Computed properties of MgSc2As2Cl2 (R-3m)

MgSc2As2Cl2 was derived from MgAl2P2I2 (R-3m; itself made from MgAl2Se4 by substitution) by replacing I by Cl, then replacing P by As, then replacing Al by Sc.

Method
We optimised the atoms and lattice with plane-wave PBE+D3(BJ) in VASP, keeping the symmetry. We then ran the hybrid PBE0 (our DFT code) on the result. For comparison we relaxed it with the machine-learned potential PET-OMAD-S+D3(BJ).

Computing times, on virtual CPUs of a shared Intel Xeon (Granite Rapids) server
Method | k-points | One run
PBE+D3(BJ) (VASP) | 7×7×7 | not given
r2SCAN+D3(BJ)-ATM (our DFT code) | 7×7×7 | 47 s on 1 CPU
PBE0 (our DFT code) | 4×4×4 | 4.3 min on 1 CPU
PET-OMAD-S+D3(BJ) | n/a | under 1 s on 1 CPU
One run is the wall time to compute the 7-atom cell from scratch, at fixed geometry with those k-points, plus any analysis of its bands, orbitals and charges, which differs between methods.

The cell's proportions changed by 70% as it relaxed. A machine-learned potential finds that this structure, once disturbed, distorts and gains at least 22 meV per atom. The PBE0 k-mesh misses a band edge, which was reached by a step of 0.19 eV along the PBE+D3(BJ) bands. In PBE+D3(BJ), the conduction edge lies off the points of symmetry and was only roughly located, which at times puts the electron mass 10% or more off.

Structure
The crystal is trigonal, R-3m (No. 166, hexagonal axes), with a = 4.680 Å, c = 25.813 Å. Its sites are Mg 3a (0, 0, 0); Sc 6c (0, 0, 0.2130); As 6c (0, 0, 0.1106); Cl 6c (0, 0, 0.3101).

Properties
Method | Band gap (eV) | Formation energy (eV/atom) | Volume per atom (Å³) | Harmonic-mean electron mass (m_e)
PBE+D3(BJ) | 1.26 | −1.252 | 23.31 | 1.489
PBE0 | 2.77 | n/a | n/a | n/a
PET-OMAD-S+D3(BJ) | n/a | −1.280 | 22.38 | n/a

In PBE+D3(BJ) the gap is indirect; the conduction edge is mainly Sc d.

Stability
At 0 K, PBE+D3(BJ) finds no imaginary vibration at the zone centre, though PBE+D3(BJ) in our DFT code finds it unstable against strain.